Relaxed structures: Sr2TeCl2

In Sr2TeCl2, every Sr atom was replaced by Ca, Ba or Pb. Each began in the structure of Sr2TeCl2, and the atoms and the lattice relaxed within its symmetry.

Sr2TeCl2 (P-3m1), relaxed in r2SCAN (VASP):
{"group": "P-3m1", "cell": {"a": 4.809, "c": 8.056}, "sites": [["Cl", "2d", "1/3", "2/3", 0.6262], ["Sr", "2d", "1/3", "2/3", 0.2403], ["Te", "1a", 0, 0, 0]]}

Sr2TeCl2 (P-3m1), relaxed in PBEsol (VASP):
{"group": "P-3m1", "cell": {"a": 4.752, "c": 7.937}, "sites": [["Cl", "2d", "1/3", "2/3", 0.6265], ["Sr", "2d", "1/3", "2/3", 0.2403], ["Te", "1a", 0, 0, 0]]}

Sr2TeCl2 (P-3m1), relaxed in WC (GPAW):
{"group": "P-3m1", "cell": {"a": 4.752, "c": 7.931}, "sites": [["Cl", "2d", "1/3", "2/3", 0.6265], ["Sr", "2d", "1/3", "2/3", 0.2403], ["Te", "1a", 0, 0, 0]]}

Sr2TeCl2 (P-3m1), relaxed in LDA (SIESTA):
{"group": "P-3m1", "cell": {"a": 4.685, "c": 7.741}, "sites": [["Cl", "2d", "1/3", "2/3", 0.6255], ["Sr", "2d", "1/3", "2/3", 0.2415], ["Te", "1a", 0, 0, 0]]}

Ca2TeCl2 (P-3m1), relaxed in r2SCAN (VASP):
{"group": "P-3m1", "cell": {"a": 4.512, "c": 8.01}, "sites": [["Ca", "2d", "1/3", "2/3", 0.2349], ["Cl", "2d", "1/3", "2/3", 0.6313], ["Te", "1a", 0, 0, 0]]}

Ca2TeCl2 (P-3m1), relaxed in PBEsol (VASP):
{"group": "P-3m1", "cell": {"a": 4.469, "c": 7.858}, "sites": [["Ca", "2d", "1/3", "2/3", 0.2361], ["Cl", "2d", "1/3", "2/3", 0.6306], ["Te", "1a", 0, 0, 0]]}

Ca2TeCl2 (P-3m1), relaxed in WC (GPAW):
{"group": "P-3m1", "cell": {"a": 4.47, "c": 7.856}, "sites": [["Ca", "2d", "1/3", "2/3", 0.236], ["Cl", "2d", "1/3", "2/3", 0.6307], ["Te", "1a", 0, 0, 0]]}

Ca2TeCl2 (P-3m1), relaxed in LDA (SIESTA):
{"group": "P-3m1", "cell": {"a": 4.434, "c": 7.565}, "sites": [["Ca", "2d", "1/3", "2/3", 0.2405], ["Cl", "2d", "1/3", "2/3", 0.6274], ["Te", "1a", 0, 0, 0]]}

Ba2TeCl2 (P-3m1), relaxed in PBEsol (VASP):
{"group": "P-3m1", "cell": {"a": 5.001, "c": 8.209}, "sites": [["Ba", "2d", "1/3", "2/3", 0.2411], ["Cl", "2d", "1/3", "2/3", 0.626], ["Te", "1a", 0, 0, 0]]}

Ba2TeCl2 (P-3m1), relaxed in WC (GPAW):
{"group": "P-3m1", "cell": {"a": 5.017, "c": 8.233}, "sites": [["Ba", "2d", "1/3", "2/3", 0.2407], ["Cl", "2d", "1/3", "2/3", 0.6259], ["Te", "1a", 0, 0, 0]]}

Ba2TeCl2 (P-3m1), relaxed in LDA (SIESTA):
{"group": "P-3m1", "cell": {"a": 4.938, "c": 8.003}, "sites": [["Ba", "2d", "1/3", "2/3", 0.2416], ["Cl", "2d", "1/3", "2/3", 0.6264], ["Te", "1a", 0, 0, 0]]}

Pb2TeCl2 (P-3m1), relaxed in PBEsol (VASP):
{"group": "P-3m1", "cell": {"a": 4.621, "c": 8.209}, "sites": [["Cl", "2d", "1/3", "2/3", 0.6291], ["Pb", "2d", "1/3", "2/3", 0.2267], ["Te", "1a", 0, 0, 0]]}

Pb2TeCl2 (P-3m1), relaxed in WC (GPAW):
{"group": "P-3m1", "cell": {"a": 4.618, "c": 8.194}, "sites": [["Cl", "2d", "1/3", "2/3", 0.6291], ["Pb", "2d", "1/3", "2/3", 0.2265], ["Te", "1a", 0, 0, 0]]}

Pb2TeCl2 (P-3m1), relaxed in LDA (SIESTA):
{"group": "P-3m1", "cell": {"a": 4.615, "c": 7.89}, "sites": [["Cl", "2d", "1/3", "2/3", 0.6234], ["Pb", "2d", "1/3", "2/3", 0.231], ["Te", "1a", 0, 0, 0]]}

Ca2TeCl2 (P-3m1), held on the lattice of Sr2TeCl2, relaxed in r2SCAN (VASP):
{"group": "P-3m1", "cell": {"a": 4.81, "c": 8.056}, "sites": [["Ca", "2d", "1/3", "2/3", 0.2384], ["Cl", "2d", "1/3", "2/3", 0.6326], ["Te", "1a", 0, 0, 0]]}

Ca2TeCl2 (P-3m1), held on the lattice of Sr2TeCl2, relaxed in PBEsol (VASP):
{"group": "P-3m1", "cell": {"a": 4.752, "c": 7.937}, "sites": [["Ca", "2d", "1/3", "2/3", 0.2385], ["Cl", "2d", "1/3", "2/3", 0.6331], ["Te", "1a", 0, 0, 0]]}

Ca2TeCl2 (P-3m1), held on the lattice of Sr2TeCl2, relaxed in WC (GPAW):
{"group": "P-3m1", "cell": {"a": 4.752, "c": 7.932}, "sites": [["Ca", "2d", "1/3", "2/3", 0.2383], ["Cl", "2d", "1/3", "2/3", 0.6333], ["Te", "1a", 0, 0, 0]]}

Ca2TeCl2 (P-3m1), held on the lattice of Sr2TeCl2, relaxed in LDA (SIESTA):
{"group": "P-3m1", "cell": {"a": 4.685, "c": 7.739}, "sites": [["Ca", "2d", "1/3", "2/3", 0.2431], ["Cl", "2d", "1/3", "2/3", 0.6291], ["Te", "1a", 0, 0, 0]]}
